Mg4ZnS5 (I-4m2)

Mg4ZnS5 was built from Mg4ZnSe5 (I-4m2; itself made from CdHg4Se5 by substitution) by replacing Se by S.

r2SCAN: meta-GGA DFT (VASP), gave the structure
HSE06: hybrid DFT (VASP), at the r2SCAN geometry

Computing times, on virtual CPUs of a shared Intel Xeon server
Method | k-points | One run
r2SCAN (VASP) | 6×6×6 | 3.5 min on 2 CPUs
mBJ (VASP) | 6×6×6 | 3.7 min on 1 CPU
SCAN+rVV10 (VASP) | 6×6×6 | 3.8 min on 4 CPUs
DD-RSH-CAM (VASP) | 3×3×3 | 6.5 min on 1 CPU
HSE06 (VASP) | 4×4×4 | 4.4 min on 8 CPUs
One run is the wall time to compute the 10-atom cell from scratch, at fixed geometry with those k-points, plus any analysis of its bands, orbitals and charges, which differs between methods. One run of DD-RSH-CAM (VASP) leaves out the run for its permittivity. Semilocal runs correct the energies, forces and stresses of HSE06 (VASP) for a coarse k-mesh, and a single run's time leaves them out.

The formation energy's elemental references include the S8 molecule. For the thermal conductivity, force constants were fitted to randomly displaced supercells, with k-meshes of their own, for the phonons' Boltzmann equation with three-phonon, four-phonon and isotope scattering. The crystal is perfect, ordered and at its 0 K volume, and conduction and scattering by electrons are left out. With r2SCAN or PBEsol, half of about 90 measured crystals came within a fifth and nine in ten within a factor of 2, not counting the softest and most anharmonic, for which no value is given. Where no program gave Born charges under r2SCAN, PBEsol's were used, which in eleven tests changed a value by up to 4%. A random alloy can conduct several times less than an ordered one, and tens of times less if its masses differ widely. A learned potential lacks long-range dipole forces, and is typically 10 to 25% from DFT. The HSE06 k-mesh is coarse, which can put its gap about 0.05 eV off.

The crystal is tetragonal (I-4m2). Its primitive cell in extended XYZ format, in Å:
10
Lattice="0 -3.9532 0 -3.9532 0 0 1.9766 -1.9766 -14.0442" pbc="T T T"
Mg 0 -3.953 -2.722
Mg -1.977 -1.977 -5.588
Mg 0 -3.953 -8.456
Mg -1.977 -1.977 -11.323
Zn -1.977 -1.977 0
S 0 -1.977 -7.022
S -1.977 -3.953 -9.89
S 0 -1.977 -12.75
S 0 -1.977 -1.294
S -1.977 -3.953 -4.154

Property | Method and value
Band gap (eV) | r2SCAN gives 3.65, HSE06 gives 4.17
Formation energy (eV/atom) | r2SCAN gives −1.513
Volume per atom (Å³) | r2SCAN gives 21.95
Mean lattice thermal conductivity at 300 K (W/(m K)) | r2SCAN gives 16.3

In r2SCAN the gap is direct; the valence edge is mainly S p. The hybrid DD-RSH-CAM in the program VASP disagrees on the band gap, giving 5.27 eV.

At 0 K, PBEsol in the program VASP finds no imaginary vibration at the zone centre.